Relaxed structures: LaPd5

One point defect at a time was put into LaPd5: La-on-Pd antisite (6-fold site); Pd vacancy (8-fold site). The perfect cell has 36 atoms. Its lattice was held, and the atoms relaxed.

A neutral La-on-Pd antisite (6-fold site) in LaPd5 (P6/mmm), 36-atom cell, relaxed in PBEsol:
{"group": "P-62m", "cell": {"a": 9.178, "c": 8.849}, "sites": [["La", "1a", 0, 0, 0], ["La", "3f", 0, 0.6348, 0], ["La", "3g", 0, 0.6696, 0.5], ["Pd", "1b", 0, 0, 0.5], ["Pd", "2c", "1/3", "2/3", 0], ["Pd", "2d", "1/3", "2/3", 0.5], ["Pd", "3f", 0, 0.3212, 0], ["Pd", "3g", 0, 0.3486, 0.5], ["Pd", "6i", 0, 0.1691, 0.2592], ["Pd", "12l", 0.1676, 0.4995, 0.2479]]}

A neutral Pd vacancy (8-fold site) in LaPd5 (P6/mmm), 36-atom cell, relaxed in PBEsol:
{"group": "Cmmm", "cell": {"a": 9.178, "b": 15.897, "c": 8.849}, "sites": [["La", "4k", 0, 0, 0.2493], ["La", "8n", 0, 0.3303, 0.2489], ["Pd", "2b", 0, 0.5, 0], ["Pd", "4e", 0.25, 0.25, 0], ["Pd", "4f", 0.25, 0.25, 0.5], ["Pd", "4i", 0, 0.1655, 0], ["Pd", "4j", 0, 0.1594, 0.5], ["Pd", "8o", 0.1603, 0.5, 0.2528], ["Pd", "8p", 0.2481, 0.4171, 0], ["Pd", "8q", 0.2332, 0.4171, 0.5], ["Pd", "16r", 0.1694, 0.1637, 0.2512]]}
